Relaxed structures: Fe8Co2GaSn

In Fe8Co2GaSn, every Ga atom was replaced by Al, Si, Ge or In. Each began in the structure of Fe8Co2GaSn, and the atoms and the lattice relaxed within its symmetry.

Fe8Co2AlSn (I4/mmm), spin-polarized, relaxed in PBEsol:
{"group": "I4/mmm", "cell": {"a": 4.036, "c": 17.189}, "sites": [["Al", "2a", 0, 0, 0], ["Co", "4d", 0, 0.5, 0.25], ["Fe", "4e", 0, 0, 0.1688], ["Fe", "4e", 0, 0, 0.3298], ["Fe", "8g", 0, 0.5, 0.0938], ["Sn", "2b", 0, 0, 0.5]]}

Fe8Co2AlSn (I4/mmm), spin-polarized, relaxed in HSE06:
{"group": "I4/mmm", "cell": {"a": 4.293, "c": 17.044}, "sites": [["Al", "2a", 0, 0, 0], ["Co", "4d", 0, 0.5, 0.25], ["Fe", "4e", 0, 0, 0.1687], ["Fe", "4e", 0, 0, 0.3279], ["Fe", "8g", 0, 0.5, 0.0906], ["Sn", "2b", 0, 0, 0.5]]}

Fe8Co2SnSi (I4/mmm), spin-polarized, relaxed in PBEsol:
{"group": "I4/mmm", "cell": {"a": 4.055, "c": 16.782}, "sites": [["Co", "4d", 0, 0.5, 0.25], ["Fe", "4e", 0, 0, 0.1672], ["Fe", "4e", 0, 0, 0.331], ["Fe", "8g", 0, 0.5, 0.0886], ["Si", "2a", 0, 0, 0], ["Sn", "2b", 0, 0, 0.5]]}

Fe8Co2SnSi (I4/mmm), spin-polarized, relaxed in HSE06:
{"group": "I4/mmm", "cell": {"a": 4.315, "c": 16.67}, "sites": [["Co", "4d", 0, 0.5, 0.25], ["Fe", "4e", 0, 0, 0.1656], ["Fe", "4e", 0, 0, 0.328], ["Fe", "8g", 0, 0.5, 0.0864], ["Si", "2a", 0, 0, 0], ["Sn", "2b", 0, 0, 0.5]]}

Fe8Co2SnGe (I4/mmm), spin-polarized, relaxed in PBEsol:
{"group": "I4/mmm", "cell": {"a": 4.082, "c": 16.869}, "sites": [["Co", "4d", 0, 0.5, 0.25], ["Fe", "4e", 0, 0, 0.1685], ["Fe", "4e", 0, 0, 0.3306], ["Fe", "8g", 0, 0.5, 0.0906], ["Ge", "2a", 0, 0, 0], ["Sn", "2b", 0, 0, 0.5]]}

Fe8Co2SnGe (I4/mmm), spin-polarized, relaxed in HSE06:
{"group": "I4/mmm", "cell": {"a": 4.351, "c": 16.81}, "sites": [["Co", "4d", 0, 0.5, 0.25], ["Fe", "4e", 0, 0, 0.1687], ["Fe", "4e", 0, 0, 0.3284], ["Fe", "8g", 0, 0.5, 0.09], ["Ge", "2a", 0, 0, 0], ["Sn", "2b", 0, 0, 0.5]]}

Fe8Co2InSn (I4/mmm), spin-polarized, relaxed in PBEsol:
{"group": "I4/mmm", "cell": {"a": 4.11, "c": 17.494}, "sites": [["Co", "4d", 0, 0.5, 0.25], ["Fe", "4e", 0, 0, 0.1722], ["Fe", "4e", 0, 0, 0.3277], ["Fe", "8g", 0, 0.5, 0.0991], ["In", "2a", 0, 0, 0], ["Sn", "2b", 0, 0, 0.5]]}

Fe8Co2InSn (I4/mmm), spin-polarized, relaxed in HSE06 (doubtful: it relaxed to a cell whose proportions differ from the given one's by over 8%):
{"group": "I4/mmm", "cell": {"a": 4.243, "c": 18.717}, "sites": [["Co", "4d", 0, 0.5, 0.25], ["Fe", "4e", 0, 0, 0.1761], ["Fe", "4e", 0, 0, 0.324], ["Fe", "8g", 0, 0.5, 0.1024], ["In", "2a", 0, 0, 0], ["Sn", "2b", 0, 0, 0.5]]}
